In4Se3S (C2/m)

The starting structure is that of InSe (P6_3/mmc), with 1/4 of the Se replaced by S in one ordered arrangement.

GPAW relaxed the cell in PBE+D3(BJ), with GPAW's PBE PAW data sets, plane waves to 550 eV, Gaussian smearing of 0.02 eV, D3(BJ) dispersion. A copy was also relaxed with the machine-learned potential MACE-MPA-0+D3(BJ).

Computing times, on virtual CPUs of a shared server
Method | k-points | One run
PBE+D3(BJ) (GPAW) | 7×4×7 | 39 min on 8 CPUs
MACE-MPA-0+D3(BJ) | n/a | under 1 s on 1 CPU
One run is the wall time to compute the 16-atom cell from scratch, at fixed geometry with those k-points, plus any analysis of its bands, orbitals and charges, which differs between methods.

The formation energy's elemental references include the S8 molecule.

The crystal is monoclinic (C2/m). Its primitive cell in extended XYZ format, in Å:
16
Lattice="0 3.9835 0 -1.3397 0 6.761 16.9181 -1.9918 -0.0726" pbc="T T T"
S 0.636 0 4.848
S 14.942 1.992 1.84
Se 9.15 0 4.204
Se 14.438 0 5.245
Se 5.76 0 5.872
Se 1.14 1.992 1.444
Se 9.818 1.992 0.816
Se 6.428 1.992 2.484
In 13.386 1.992 3.849
In 4.247 1.992 6.736
In 1.519 1.992 6.177
In 10.653 1.992 3.326
In 14.059 0 0.512
In 4.925 0 3.363
In 2.193 0 2.839
In 11.331 0 -0.047

At 0 K, MACE-MPA-0+D3(BJ) finds no imaginary vibration in a supercell of 64 atoms.

Property | Method and value
Band gap (eV) | PBE+D3(BJ) gives 0.49
Formation energy (eV/atom) | PBE+D3(BJ) gives −0.513, MACE-MPA-0+D3(BJ) gives −0.528
Volume per atom (Å³) | PBE+D3(BJ) gives 28.45, MACE-MPA-0+D3(BJ) gives 29.56
Bulk modulus (GPa) | MACE-MPA-0+D3(BJ) gives 31

In PBE+D3(BJ) the gap is direct.